Monoclinic PdPt7Ge4Si4 from first principles

PdPt7Ge4Si4 was built from Ni2GeSi (Cm; itself made from NiSi by substitution) by replacing Ni by Pd, then replacing 87.5% of the Pd by Pt in an ordered pattern.

We optimised the atoms and lattice with plane-wave LDA, keeping the symmetry. For comparison we relaxed it with the machine-learned potential MACE-MPA-0.

Computing times, on virtual CPUs of a shared Intel Xeon (Granite Rapids) server
Method | k-points | One run
LDA | 5×5×5 | 5.5 min on 1 CPU
r2SCAN | 5×5×5 | 3.9 min on 2 CPUs
MACE-MPA-0 | n/a | under 1 s on 1 CPU
One run is the wall time to compute the 16-atom cell from scratch, at fixed geometry with those k-points, plus any analysis of its bands, orbitals and charges, which differs between methods.

The density of states is a broadened average over interpolated bands, and can be 20% or more from the value at the Fermi level itself.

data_PdPt7Ge4Si4
_symmetry_space_group_name_H-M 'Cm'
_symmetry_Int_Tables_number 8
_cell_length_a 11.949
_cell_length_b 7.236
_cell_length_c 5.628
_cell_angle_alpha 90
_cell_angle_beta 90.32
_cell_angle_gamma 90
loop_
_atom_site_label
_atom_site_fract_x
_atom_site_fract_y
_atom_site_fract_z
Si1 0.3349 0 0.1798
Si2 0.4173 0.2475 0.8193
Si3 0.6692 0 0.6817
Pt1 0.282 0.2543 0.505
Pt2 0.4671 0 0.5
Pt3 0.2242 0.2452 0.9979
Pt4 0.5293 0 0.987
Pd1 0.9681 0 0.5125
Pt5 0.0233 0 0.9975
Ge1 0.1672 0 0.6804
Ge2 0.0811 0.2486 0.3154
Ge3 0.8315 0 0.1858

At 0 K, MACE-MPA-0 finds no imaginary vibration in a supercell of 32 atoms. Its LDA energy of mixing from Pd2GeSi and Pt2GeSi in the Cm structure is −10 meV/atom.

Property | LDA | MACE-MPA-0
Formation energy (eV/atom) | −0.622 | −0.580
Volume per atom (Å³) | 15.21 | 15.93
Bulk modulus (GPa) | n/a | 163
Density of states within 0.4 eV of E_F (states/eV per atom) | 0.26 | n/a

It has no band gap in LDA.